Relaxed structures from a DFT study of interstitial K in C (Fd-3m)

They can include metastable forms and reference structures, such as a clean host or a free molecule. Learned potentials proposed many of the starting structures, and made any amorphous part.

A periodic cell (C128K, charge +1, net moment 2 μB), relaxed in DD-RSH-CAM:
129
Lattice="7.1195 -7.1195 0 7.1195 0 7.1195 0 -7.1195 7.1195" pbc="T T T"
C 7.158 -7.048 0.741
C 4.891 -3.996 1.323
C 3.093 -2.198 1.324
C 6.556 -5.834 1.412
C 1.255 -0.533 1.412
C 3.996 -4.887 2.197
C 2.2 -3.091 2.198
C 7.524 -8.494 2.276
C 5.713 -6.683 2.276
C 4.876 -5.783 3.106
C 8.447 -5.762 3.148
C 3.11 -3.98 3.052
C 6.663 -3.984 3.124
C 1.305 -2.214 3.106
C 4.878 -2.212 3.105
C 3.105 -0.427 3.125
C 6.643 -7.566 3.152
C 7.508 -10.178 3.937
C 4.029 -6.699 3.935
C 2.221 -4.864 3.882
C 5.76 -8.446 4.039
C 9.317 -8.44 3.996
C 7.543 -6.664 4.021
C 5.768 -4.89 3.996
C 3.983 -3.105 3.975
C 3.202 -5.837 4.718
C 1.251 -3.886 4.718
C 6.655 -9.328 4.9
C 4.881 -7.553 4.901
C 8.437 -7.553 4.9
C 6.656 -5.772 4.9
C 10.218 -5.779 4.921
C 4.866 -4.005 4.867
C 8.43 -3.991 4.921
C 3.085 -2.224 4.868
C 6.628 -2.223 4.917
C 4.866 -0.461 4.916
C 7.539 -11.929 5.603
C 2.277 -6.668 5.601
C 9.259 -10.221 5.668
C 3.985 -4.948 5.667
C 5.781 -10.226 5.804
C 11.07 -8.488 5.802
C 3.98 -8.425 5.805
C 7.548 -8.44 5.787
C 5.767 -6.658 5.787
C 9.321 -6.671 5.798
C 1.721 -5.366 5.823
C 7.536 -4.886 5.798
C 5.718 -3.137 5.803
C 2.719 -4.372 6.27
C 6.704 -11.132 6.68
C 4.882 -9.326 6.687
C 8.448 -9.337 6.658
C 6.658 -7.551 6.677
C 10.208 -7.571 6.685
C 3.076 -7.504 6.681
C 4.872 -5.761 6.659
C 8.431 -5.777 6.681
C 11.994 -5.789 6.683
C 6.637 -4.001 6.685
C 10.216 -3.993 6.684
C 4.763 -2.326 6.709
C 8.42 -2.214 6.683
C 6.565 -0.524 6.684
K 8.475 -12.853 7.567
C 5.775 -12.032 7.566
C 3.988 -10.218 7.564
C 7.586 -10.203 7.571
C 9.332 -8.454 7.579
C 12.783 -8.544 7.583
C 2.174 -8.432 7.566
C 5.77 -8.437 7.571
C 7.54 -6.666 7.568
C 11.096 -6.68 7.568
C 4.004 -6.62 7.572
C 5.753 -4.875 7.579
C 9.321 -4.886 7.564
C 7.527 -3.111 7.568
C 9.932 -11.392 7.715
C 11.026 -10.3 7.807
C 10.215 -5.78 8.443
C 8.429 -3.994 8.443
C 8.553 -10.938 8.513
C 6.666 -9.329 8.458
C 8.433 -7.561 8.454
C 11.958 -7.58 8.477
C 4.88 -7.543 8.458
C 6.647 -5.776 8.455
C 3.269 -5.659 8.516
C 6.629 -2.251 8.477
C 10.216 -9.29 8.563
C 4.919 -3.994 8.562
C 5.775 -10.224 9.338
C 3.983 -8.433 9.338
C 9.324 -6.672 9.33
C 7.535 -4.883 9.33
C 9.34 -13.763 9.39
C 7.566 -11.989 9.389
C 12.894 -10.231 9.386
C 7.543 -8.441 9.358
C 11.096 -8.432 9.386
C 5.766 -6.664 9.359
C 11.193 -11.998 9.464
C 9.329 -10.133 9.464
C 6.652 -7.557 10.235
C 10.216 -7.559 10.233
C 8.433 -5.776 10.194
C 6.649 -3.993 10.233
C 10.233 -11.096 10.307
C 8.421 -9.305 10.296
C 11.998 -9.331 10.272
C 4.904 -5.787 10.296
C 12.889 -12.012 11.146
C 5.756 -8.451 11.132
C 9.315 -8.437 11.146
C 7.54 -6.667 11.105
C 11.108 -13.796 11.158
C 9.33 -11.997 11.163
C 7.53 -10.219 11.158
C 11.114 -10.212 11.176
C 12.008 -11.117 12.046
C 10.211 -9.32 12.047
C 8.427 -7.555 11.993
C 6.654 -5.781 11.993
C 12.873 -13.8 12.918
C 11.107 -12.008 12.924
C 9.318 -10.219 12.924
C 7.526 -8.453 12.918

A periodic cell (C128K, net moment 1 μB), relaxed in DD-RSH-CAM:
129
Lattice="7.1195 -7.1195 0 7.1195 0 7.1195 0 -7.1195 7.1195" pbc="T T T"
C 7.186 -7.018 0.665
C 4.89 -4.001 1.321
C 3.088 -2.199 1.322
C 6.56 -5.861 1.386
C 1.23 -0.527 1.386
C 3.995 -4.889 2.198
C 2.197 -3.093 2.198
C 7.524 -8.484 2.261
C 5.721 -6.684 2.262
C 6.645 -7.564 3.141
C 4.876 -5.788 3.103
C 8.447 -5.763 3.144
C 3.105 -3.985 3.053
C 6.662 -3.989 3.119
C 1.301 -2.214 3.102
C 4.874 -2.214 3.103
C 3.099 -0.428 3.119
C 7.51 -10.181 3.94
C 4.026 -6.698 3.939
C 2.218 -4.868 3.89
C 5.763 -8.444 4.036
C 9.313 -8.443 3.993
C 7.543 -6.664 4.016
C 5.765 -4.893 3.993
C 3.979 -3.108 3.975
C 3.193 -5.84 4.725
C 1.247 -3.894 4.725
C 6.655 -9.328 4.9
C 4.88 -7.553 4.901
C 8.435 -7.554 4.897
C 6.656 -5.773 4.897
C 10.217 -5.779 4.918
C 4.863 -4.009 4.867
C 8.429 -3.991 4.919
C 3.08 -2.227 4.867
C 6.624 -2.229 4.915
C 4.859 -0.465 4.914
C 7.536 -11.941 5.615
C 2.267 -6.671 5.616
C 9.257 -10.227 5.669
C 3.98 -4.95 5.668
C 5.783 -10.227 5.809
C 11.066 -8.494 5.802
C 3.98 -8.423 5.809
C 7.549 -8.44 5.786
C 5.768 -6.658 5.786
C 9.32 -6.672 5.795
C 7.535 -4.887 5.796
C 5.713 -3.141 5.802
C 1.708 -5.382 5.858
C 2.717 -4.374 6.276
C 6.705 -11.137 6.687
C 4.882 -9.327 6.689
C 8.448 -9.337 6.658
C 6.657 -7.552 6.677
C 10.207 -7.572 6.683
C 3.073 -7.504 6.688
C 4.872 -5.761 6.659
C 8.431 -5.779 6.68
C 11.994 -5.793 6.681
C 6.637 -4.002 6.683
C 10.214 -3.994 6.684
C 4.758 -2.332 6.713
C 8.416 -2.214 6.68
C 6.555 -0.534 6.689
K 8.517 -12.805 7.624
C 5.776 -12.037 7.566
C 3.987 -10.22 7.565
C 7.592 -10.201 7.574
C 9.334 -8.453 7.579
C 12.779 -8.548 7.569
C 2.169 -8.431 7.566
C 5.769 -8.438 7.573
C 7.54 -6.667 7.569
C 11.096 -6.683 7.568
C 4.006 -6.614 7.574
C 5.754 -4.873 7.579
C 9.32 -4.887 7.564
C 7.524 -3.111 7.568
C 9.954 -11.371 7.719
C 11.042 -10.285 7.8
C 10.214 -5.782 8.443
C 8.426 -3.995 8.443
C 8.577 -10.916 8.515
C 6.668 -9.331 8.459
C 8.433 -7.561 8.456
C 11.962 -7.583 8.473
C 4.879 -7.541 8.459
C 6.648 -5.776 8.456
C 3.29 -5.636 8.518
C 6.627 -2.248 8.472
C 10.225 -9.282 8.564
C 4.927 -3.985 8.563
C 5.772 -10.227 9.337
C 3.98 -8.434 9.336
C 9.323 -6.672 9.333
C 7.535 -4.884 9.333
C 9.335 -13.769 9.384
C 7.558 -11.992 9.386
C 12.899 -10.228 9.385
C 7.543 -8.441 9.361
C 11.099 -8.427 9.386
C 5.766 -6.664 9.361
C 11.203 -11.991 9.467
C 9.337 -10.123 9.468
C 6.651 -7.558 10.238
C 10.216 -7.559 10.236
C 8.432 -5.778 10.198
C 6.65 -3.993 10.236
C 10.238 -11.091 10.309
C 8.423 -9.302 10.3
C 12 -9.329 10.272
C 4.907 -5.786 10.298
C 5.753 -8.454 11.131
C 7.539 -6.668 11.112
C 11.104 -13.798 11.154
C 9.33 -11.997 11.16
C 12.892 -12.014 11.151
C 7.528 -10.222 11.155
C 11.116 -10.21 11.179
C 9.313 -8.433 11.152
C 12.009 -11.118 12.049
C 10.211 -9.319 12.049
C 8.421 -7.556 12.002
C 6.652 -5.787 12.001
C 12.867 -13.813 12.916
C 11.107 -12.01 12.924
C 9.316 -10.22 12.924
C 7.513 -8.457 12.916

A periodic cell (C128K, charge -1, net moment 2 μB), relaxed in DD-RSH-CAM:
129
Lattice="7.1195 -7.1195 0 7.1195 0 7.1195 0 -7.1195 7.1195" pbc="T T T"
C 7.267 -6.952 0.626
C 4.89 -4.009 1.328
C 3.091 -2.215 1.323
C 6.538 -5.875 1.431
C 1.259 -0.506 1.367
C 3.99 -4.896 2.205
C 2.196 -3.103 2.199
C 7.533 -8.479 2.25
C 5.703 -6.705 2.269
C 6.644 -7.576 3.144
C 4.863 -5.795 3.118
C 3.099 -3.995 3.062
C 1.3 -2.217 3.095
C 4.876 -2.228 3.105
C 3.092 -0.451 3.126
C 8.412 -5.783 3.152
C 6.624 -4.02 3.153
C 7.502 -10.192 3.931
C 2.208 -4.88 3.9
C 5.763 -8.456 4.037
C 9.315 -8.45 3.994
C 4.012 -6.699 3.957
C 7.542 -6.683 4.03
C 5.732 -4.893 4.028
C 3.977 -3.115 3.98
C 3.176 -5.844 4.749
C 1.238 -3.912 4.715
C 6.654 -9.337 4.897
C 4.876 -7.564 4.906
C 8.431 -7.56 4.897
C 6.643 -5.784 4.91
C 10.211 -5.78 4.906
C 4.845 -4.015 4.89
C 8.425 -4 4.912
C 3.079 -2.228 4.859
C 6.629 -2.233 4.912
C 4.862 -0.462 4.909
C 7.547 -11.956 5.628
C 9.24 -10.22 5.62
C 2.264 -6.676 5.663
C 3.963 -4.951 5.682
C 5.786 -10.24 5.808
C 11.072 -8.482 5.796
C 3.981 -8.444 5.808
C 7.545 -8.434 5.774
C 5.754 -6.666 5.799
C 9.319 -6.669 5.789
C 7.529 -4.892 5.796
C 5.717 -3.136 5.805
C 1.705 -5.403 5.957
C 2.72 -4.348 6.248
C 8.44 -9.31 6.62
C 6.709 -11.144 6.688
C 4.888 -9.344 6.688
C 6.653 -7.56 6.679
C 10.212 -7.557 6.678
C 3.084 -7.535 6.692
C 4.849 -5.773 6.677
C 8.427 -5.781 6.678
C 11.998 -5.791 6.681
C 6.632 -4.007 6.684
C 10.214 -4.002 6.68
C 4.791 -2.29 6.711
C 8.42 -2.223 6.68
C 6.579 -0.515 6.692
C 5.777 -12.043 7.579
C 9.952 -11.062 7.579
C 3.989 -10.233 7.566
C 7.61 -10.177 7.552
C 5.782 -8.464 7.578
C 12.805 -8.519 7.573
C 2.178 -8.446 7.564
C 9.346 -8.429 7.57
C 4.002 -6.665 7.596
C 7.537 -6.671 7.568
C 11.101 -6.676 7.568
C 5.741 -4.881 7.578
C 9.318 -4.893 7.562
C 7.524 -3.116 7.566
K 8.442 -12.556 7.77
C 11.091 -10.207 7.779
C 8.79 -10.694 8.308
C 10.213 -5.783 8.445
C 8.424 -4.002 8.443
C 6.685 -9.35 8.462
C 4.895 -7.577 8.456
C 8.435 -7.561 8.452
C 11.971 -7.573 8.481
C 6.642 -5.783 8.453
C 4.91 -3.997 8.541
C 6.633 -2.244 8.469
C 10.278 -9.221 8.578
C 3.263 -5.822 8.574
C 5.774 -10.244 9.346
C 3.984 -8.454 9.341
C 9.322 -6.674 9.334
C 7.53 -4.891 9.33
C 9.346 -13.796 9.382
C 11.156 -12.024 9.422
C 12.891 -10.238 9.378
C 9.382 -10.088 9.447
C 7.548 -8.45 9.359
C 11.124 -8.397 9.402
C 5.766 -6.676 9.358
C 7.405 -12.099 9.49
C 6.655 -7.565 10.237
C 10.217 -7.554 10.247
C 8.429 -5.785 10.199
C 6.642 -3.999 10.228
C 10.225 -11.104 10.281
C 8.428 -9.313 10.284
C 12.002 -9.334 10.272
C 4.899 -5.785 10.285
C 11.101 -13.801 11.146
C 9.312 -12.002 11.142
C 12.89 -12.021 11.145
C 7.526 -10.238 11.147
C 5.755 -8.46 11.129
C 7.542 -6.675 11.116
C 11.113 -10.228 11.165
C 9.313 -8.441 11.154
C 12.009 -11.126 12.042
C 10.213 -9.335 12.043
C 8.427 -7.558 12.014
C 6.657 -5.791 12.002
C 12.872 -13.81 12.914
C 11.105 -12.015 12.917
C 9.314 -10.23 12.919
C 7.52 -8.46 12.918

A periodic cell (C128K, charge -2, net moment 1 μB), relaxed in DD-RSH-CAM:
129
Lattice="7.1195 -7.1195 0 7.1195 0 7.1195 0 -7.1195 7.1195" pbc="T T T"
C 7.293 -6.926 0.57
C 4.888 -4.012 1.327
C 3.09 -2.22 1.322
C 1.255 -0.501 1.346
C 6.546 -5.875 1.416
C 7.534 -8.474 2.238
C 3.988 -4.896 2.207
C 2.194 -3.106 2.2
C 5.71 -6.699 2.258
C 6.645 -7.575 3.136
C 4.863 -5.795 3.117
C 3.095 -3.999 3.066
C 1.296 -2.219 3.093
C 4.875 -2.234 3.106
C 3.087 -0.462 3.129
C 8.403 -5.789 3.156
C 6.616 -4.028 3.16
C 7.5 -10.197 3.929
C 2.203 -4.885 3.907
C 5.763 -8.456 4.033
C 9.313 -8.457 3.996
C 4.011 -6.694 3.961
C 7.541 -6.686 4.03
C 5.725 -4.894 4.036
C 3.974 -3.119 3.984
C 1.232 -3.921 4.719
C 3.172 -5.843 4.756
C 6.651 -9.338 4.894
C 4.876 -7.566 4.906
C 8.428 -7.562 4.896
C 6.639 -5.787 4.913
C 10.209 -5.78 4.903
C 4.839 -4.018 4.898
C 8.423 -4.003 4.909
C 3.074 -2.232 4.86
C 6.629 -2.238 4.91
C 4.857 -0.463 4.908
C 7.552 -11.969 5.649
C 9.231 -10.223 5.611
C 2.261 -6.671 5.672
C 3.956 -4.953 5.689
C 5.785 -10.244 5.807
C 11.069 -8.483 5.796
C 3.982 -8.448 5.807
C 7.54 -8.431 5.768
C 5.751 -6.669 5.803
C 9.317 -6.669 5.786
C 7.526 -4.893 5.796
C 5.713 -3.136 5.807
C 1.698 -5.414 6.01
C 2.719 -4.347 6.249
C 8.431 -9.299 6.608
C 6.707 -11.146 6.69
C 4.889 -9.349 6.688
C 6.652 -7.563 6.679
C 10.211 -7.551 6.675
C 3.086 -7.543 6.691
C 4.844 -5.778 6.683
C 8.425 -5.782 6.677
C 11.999 -5.79 6.681
C 6.63 -4.009 6.684
C 10.213 -4.005 6.679
C 4.795 -2.282 6.713
C 8.418 -2.226 6.678
C 6.572 -0.523 6.699
C 9.951 -10.945 7.531
C 7.604 -10.178 7.545
C 5.777 -12.041 7.58
C 3.987 -10.236 7.566
C 5.786 -8.473 7.579
C 12.807 -8.519 7.567
C 2.179 -8.45 7.56
C 9.349 -8.415 7.567
C 4.004 -6.68 7.604
C 7.534 -6.671 7.568
C 11.103 -6.674 7.567
C 5.737 -4.883 7.578
C 9.316 -4.894 7.563
C 7.522 -3.118 7.565
C 11.108 -10.181 7.777
K 8.503 -12.513 7.865
C 8.847 -10.601 8.24
C 10.213 -5.783 8.446
C 8.422 -4.004 8.443
C 6.688 -9.358 8.462
C 4.9 -7.59 8.455
C 8.435 -7.557 8.452
C 11.977 -7.568 8.479
C 6.639 -5.785 8.454
C 4.905 -3.999 8.534
C 6.631 -2.244 8.466
C 10.295 -9.197 8.583
C 3.279 -5.876 8.597
C 5.773 -10.25 9.348
C 3.984 -8.462 9.342
C 9.321 -6.673 9.337
C 7.528 -4.895 9.331
C 9.351 -13.818 9.387
C 11.146 -12.035 9.41
C 12.889 -10.243 9.376
C 9.392 -10.077 9.437
C 7.548 -8.451 9.357
C 11.134 -8.384 9.409
C 5.765 -6.681 9.359
C 7.387 -12.107 9.508
C 6.654 -7.568 10.239
C 8.427 -5.787 10.203
C 6.64 -4.002 10.229
C 10.219 -11.107 10.271
C 8.43 -9.314 10.279
C 12.004 -9.335 10.272
C 10.219 -7.55 10.252
C 4.898 -5.785 10.286
C 11.098 -13.805 11.145
C 9.308 -12.005 11.138
C 7.525 -10.241 11.144
C 5.752 -8.463 11.13
C 7.54 -6.679 11.121
C 12.893 -12.027 11.15
C 11.11 -10.232 11.159
C 9.312 -8.44 11.157
C 12.008 -11.129 12.039
C 10.212 -9.338 12.041
C 8.424 -7.558 12.022
C 6.66 -5.798 12.014
C 12.87 -13.819 12.917
C 11.105 -12.018 12.916
C 9.312 -10.233 12.917
C 7.513 -8.464 12.919

A periodic cell (C128K, charge -3), relaxed in DD-RSH-CAM:
129
Lattice="7.1195 -7.1195 0 7.1195 0 7.1195 0 -7.1195 7.1195" pbc="T T T"
C 6.663 -5.787 1.347
C 4.943 -4.035 1.258
C 1.323 -0.43 1.388
K 1.569 -2.785 1.922
C 4.079 -5.03 1.969
C 5.734 -6.647 2.241
C 2.929 -4.362 2.312
C 7.451 -8.324 2.351
C 4.84 -5.761 3.084
C 8.436 -5.774 3.141
C 6.647 -4.007 3.125
C 4.849 -2.251 3.123
C 3.105 -0.451 3.129
C 6.585 -7.484 3.154
C 8.126 -8.979 3.521
C 2.873 -3.85 3.52
C 5.735 -8.43 4.038
C 3.957 -6.649 4.011
C 7.526 -6.632 4.044
C 5.728 -4.875 4.003
C 7.509 -10.178 4.1
C 9.31 -8.392 4.087
C 3.947 -3.096 4.088
C 2.116 -4.888 4.19
C 6.621 -9.336 4.949
C 4.856 -7.544 4.911
C 6.641 -5.759 4.911
C 10.232 -5.788 4.901
C 4.855 -3.989 4.912
C 8.438 -4.01 4.911
C 3.092 -2.195 4.948
C 6.654 -2.234 4.904
C 4.885 -0.461 4.898
C 8.45 -7.513 4.95
C 3.071 -5.783 4.954
C 1.254 -4.003 5.006
C 7.523 -12.013 5.845
C 5.764 -10.226 5.802
C 9.311 -10.226 5.839
C 11.1 -8.466 5.8
C 3.986 -8.449 5.795
C 7.542 -8.435 5.829
C 2.211 -6.679 5.819
C 5.761 -6.662 5.808
C 9.333 -6.661 5.806
C 3.983 -4.893 5.818
C 7.537 -4.886 5.8
C 5.739 -3.133 5.776
C 12.036 -5.817 6.648
C 6.66 -11.13 6.692
C 4.904 -9.353 6.657
C 8.434 -9.339 6.714
C 3.099 -7.55 6.689
C 6.664 -7.558 6.705
C 10.237 -7.602 6.66
C 1.316 -5.79 6.713
C 4.883 -5.776 6.707
C 8.45 -5.806 6.668
C 3.096 -4.002 6.71
C 6.633 -3.984 6.662
C 10.242 -4.033 6.664
C 4.875 -2.231 6.683
C 8.417 -2.238 6.674
C 6.674 -0.456 6.69
C 7.4 -3.044 7.431
C 5.809 -12.024 7.539
C 4.044 -10.223 7.526
C 11.181 -6.799 7.492
C 9.432 -5.081 7.492
C 7.556 -13.805 7.597
C 9.33 -12.017 7.596
C 7.544 -10.236 7.592
C 11.115 -10.241 7.587
C 9.336 -8.467 7.584
C 12.886 -8.458 7.582
C 2.268 -8.438 7.559
C 5.776 -8.45 7.581
C 3.999 -6.667 7.593
C 7.565 -6.677 7.581
C 5.788 -4.887 7.581
C 3.342 -9.213 8.298
C 10.349 -5.994 8.31
C 6.615 -2.214 8.424
C 8.438 -11.126 8.48
C 6.654 -9.35 8.476
C 10.228 -9.355 8.475
C 8.452 -7.585 8.477
C 12.019 -7.594 8.452
C 4.919 -7.535 8.486
C 3.108 -5.782 8.484
C 6.71 -5.773 8.473
C 4.897 -4.007 8.476
C 8.93 -4.648 8.72
C 5.753 -10.259 9.348
C 12.908 -10.236 9.35
C 4.022 -8.45 9.331
C 9.333 -13.788 9.375
C 7.545 -12.015 9.365
C 11.123 -12.014 9.364
C 9.332 -10.241 9.366
C 7.55 -8.467 9.363
C 11.123 -8.475 9.361
C 5.808 -6.655 9.356
C 9.377 -6.747 9.361
C 7.639 -4.97 9.386
C 4.908 -5.78 10.246
C 6.723 -3.987 10.236
C 10.228 -11.128 10.254
C 8.44 -9.355 10.255
C 12.01 -9.35 10.252
C 6.666 -7.577 10.255
C 10.232 -7.598 10.256
C 8.45 -5.853 10.336
C 11.121 -13.8 11.128
C 9.331 -12.014 11.141
C 12.927 -12.008 11.125
C 7.542 -10.243 11.138
C 11.118 -10.239 11.139
C 5.761 -8.478 11.126
C 9.333 -8.473 11.15
C 7.557 -6.712 11.169
C 12.024 -11.126 12.017
C 10.222 -9.357 12.035
C 8.444 -7.579 12.044
C 6.673 -5.794 12.034
C 12.909 -13.811 12.897
C 11.135 -12.025 12.891
C 9.325 -10.253 12.923
C 7.565 -8.459 12.913
